Computed properties of SrWSe4 (I41/a)

This crystal was derived from SrWO4 (I41/a) by replacing O by Se.

Method
We optimised the atoms and lattice with plane-wave PBEsol in VASP, keeping the symmetry. We then ran the hybrid HSE06@PBE (GPAW) and r2SCAN+rVV10 (VASP) on the result. For comparison we relaxed it with the machine-learned potential PET-OMAD-S.

Computing times, on virtual CPUs of a shared server
Method | k-points | One run
PBEsol (VASP) | 4×4×4 | not given
r2SCAN+rVV10 (VASP) | 4×4×4 | not given
HSE06@PBE (GPAW) | 2×2×2 | 2 min on 4 CPUs
PET-OMAD-S | n/a | under 1 s on 1 CPU
One run is the wall time to compute the 12-atom cell from scratch, at fixed geometry with those k-points, plus any analysis of its bands, orbitals and charges, which differs between methods.

Spin-orbit coupling is left out of the properties listed below, though the crystal holds W. In PBEsol, the valence edge lies off the points of symmetry and was only roughly located, which at times puts the hole mass 10% or more off.

Properties
Property | Method and value
Band gap (eV) | PBEsol gives 0.57, HSE06@PBE gives 1.42, r2SCAN+rVV10 gives 0.78
Formation energy (eV/atom) | PBEsol gives −0.687
Volume per atom (Å³) | PBEsol gives 28.94, PET-OMAD-S gives 28.56
Bulk modulus (GPa) | PET-OMAD-S gives 32
Harmonic-mean electron mass (m_e) | PBEsol gives 0.770, r2SCAN+rVV10 gives 0.827
Harmonic-mean hole mass (m_e) | PBEsol gives 0.98, r2SCAN+rVV10 gives 0.98
Highest TO phonon at Γ (cm⁻¹) | PBEsol gives 314, PET-OMAD-S gives 314

In PBEsol the gap is indirect; the valence edge is mainly Se p; the conduction edge is mainly W d.

Stability
At 0 K, PBEsol finds a vibration that is very soft or unstable.

Structure
Tetragonal, I41/a (No. 88, origin choice 1), with a = 6.518 Å, c = 16.350 Å
Se 16f (0.235, 0.374, 0.0805)
Sr 4a (0, 0, 0)
W 4b (0, 0, 1/2)

Sr has 8 Se at 3.17 to 3.27 Å; W has 4 Se at 2.32 Å.